Crystal record: CoCu (C2/m)

The starting structure is that of Co (P6_3/mmc), with 1/2 of the Co replaced by Cu in one ordered arrangement.

We optimised the atoms and lattice with plane-wave PBE in GPAW, keeping the symmetry. For comparison we relaxed it with the machine-learned potential PET-OMat-S.

Computing times, on virtual CPUs of a shared server
Method | k-points | One run
PBE (GPAW) | 14×9×14 | 6.4 min on 8 CPUs
PET-OMat-S | n/a | under 1 s on 1 CPU
One run is the wall time to compute the 4-atom cell from scratch, at fixed geometry with those k-points, plus any analysis of its bands, orbitals and charges, which differs between methods.

The density of states is a broadened average over interpolated bands, and can be 20% or more from the value at the Fermi level itself. The Fermi velocity is from interpolated bands, which at times puts it 10 to 20% too low. Bulk CoCu was computed with parallel spins. At its relaxed geometry under PBE, one antiparallel start ends about 200 meV per magnetic atom higher, and no other order was tried.

data_CoCu
_symmetry_space_group_name_H-M 'C2/m'
_symmetry_Int_Tables_number 12
_cell_length_a 9.103
_cell_length_b 2.523
_cell_length_c 4.43
_cell_angle_alpha 90
_cell_angle_beta 115.07
_cell_angle_gamma 90
loop_
_atom_site_label
_atom_site_fract_x
_atom_site_fract_y
_atom_site_fract_z
Co1 0.128 0 0.4546
Cu1 0.3765 0 0.0492

Property | Method and value
Formation energy (eV/atom) | PBE gives 0.173, PET-OMat-S gives 0.170
Spin moment per atom (μB) | PBE gives 0.80
Volume per atom (Å³) | PBE gives 11.52, PET-OMat-S gives 11.36
Bulk modulus (GPa) | PET-OMat-S gives 169
Density of states at E_F (states/eV per atom) | PBE gives 0.98
Mean Fermi velocity (10⁵ m/s) | PBE gives 2.7

It has no band gap in PBE, and the states at the Fermi level are mainly Co d.

At 0 K, PET-OMat-S finds no imaginary vibration in a supercell of 64 atoms. In PBE it is unstable against its elements.